Monoclinic SnZrGe2Si2N8 from first principles

SnZrGe2Si2N8 was derived from SnGe3Si2N8 (Pm; itself made from Si3N4 by substitution) by replacing 33.3% of the Ge by Zr in an ordered pattern.

Structure relaxed by PBE in our DFT code. Also run on that structure: the hybrid HSE06@PBE (GPAW) and GLLB-SC (GPAW). Relaxed separately: the machine-learned potential PET-MAD-S 1.6.

Band gap (eV): PBE gives 1.82, HSE06@PBE gives 3.04, GLLB-SC gives 3.37
Formation energy (eV/atom): PBE gives −0.423, PET-MAD-S 1.6 gives −0.628
Volume per atom (Å³): PBE gives 13.42, PET-MAD-S 1.6 gives 13.09
Mean static permittivity: PBE gives 12.5
Bulk modulus (GPa): PBE gives 145, PET-MAD-S 1.6 gives 161
Harmonic-mean electron mass (m_e): PBE gives 0.312
Mean electronic permittivity: PBE gives 5.61

In PBE the gap is nearly direct; the valence edge is mainly N p.

At 0 K, PBE finds no imaginary vibration at the zone centre.

The crystal is monoclinic (Pm). Its primitive cell in fractional coordinates:
a, b, c = 8.267, 3.149, 8.327 Å; α, β, γ = 90°, 119.94°, 90°
N 0.328 0 0.6699
N 0.676 0.5 0.346
N 0.9809 0 0.6836
N 0.2875 0.5 0.9394
N 0.6493 0.5 0.6702
N 0.3065 0 0.318
N 0.0582 0.5 0.3725
N 0.7127 0 0.0029
Si 0.2284 0 0.8148
Si 0.179 0 0.4316
Zr 0.3921 0.5 0.2315
Ge 0.8366 0.5 0.6001
Ge 0.5832 0 0.7482
Sn 0.7815 0.5 0.1714

Zr has 4 N at 2.00 to 2.14 Å; Si has 4 N at 1.73 to 1.81 Å; Sn has 4 N at 1.99 to 2.05 Å.

Computing times, on virtual CPUs of a shared Intel Xeon (Granite Rapids) server
Method | k-points | One run
PBE (our DFT code) | 4×8×4 | not given
GLLB-SC (GPAW) | 4×8×4 | 3.8 min on 4 CPUs
HSE06@PBE (GPAW) | 2×5×2 | 3.2 min on 4 CPUs
PET-MAD-S 1.6 | n/a | under 1 s on 1 CPU
One run is the wall time to compute the 14-atom cell from scratch, at fixed geometry with those k-points, plus any analysis of its bands, orbitals and charges, which differs between methods.